Orthorhombic CdGeAs2 from first principles

CdGeAs2 was modelled from CdGeAs2 (I-42d) by rearranging the Ge and Cd atoms into a pattern of space group Aem2.

Structure relaxed by PBE in a DFT program. Relaxed separately: the machine-learned potential SevenNet-l3i5.

Computing times, on virtual CPUs of a shared Intel Xeon (Granite Rapids) server
Method | k-points | One run
PBE | 5×5×4 | 4.6 min on 2 CPUs
SevenNet-l3i5 | n/a | under 1 s on 1 CPU
One run is the wall time to compute the 16-atom cell from scratch, at fixed geometry with those k-points, plus any analysis of its bands, orbitals and charges, which differs between methods.

data_CdGeAs2
_symmetry_space_group_name_H-M 'Aem2'
_symmetry_Int_Tables_number 39
_cell_length_a 8.51
_cell_length_b 8.485
_cell_length_c 11.729
_cell_angle_alpha 90
_cell_angle_beta 90
_cell_angle_gamma 90
loop_
_atom_site_label
_atom_site_fract_x
_atom_site_fract_y
_atom_site_fract_z
Ge1 0.2359 0.25 0.749
Ge2 0 0 0.4896
Cd1 0.5 0 0.0085
As1 0.2414 0.0137 0.8743
As2 0.003 0.25 0.6151
As3 0.5235 0.25 0.1385
Cd2 0.2546 0.25 0.2508

Cd has 4 As at 2.62 to 2.71 Å; Ge has 4 As at 2.42 to 2.58 Å.

At 0 K, SevenNet-l3i5 finds no imaginary vibration at the zone centre. In PBE another ordering, of space group Fdd2, lies 28 meV/atom lower.

Property | PBE | SevenNet-l3i5
Formation energy (eV/atom) | −0.067 | −0.075
Volume per atom (Å³) | 26.47 | 26.52
Bulk modulus (GPa) | n/a | 48

It has no band gap in PBE.

A sample of this composition has been made, with a cell that fits I-42d (Kilanski et al., 2014).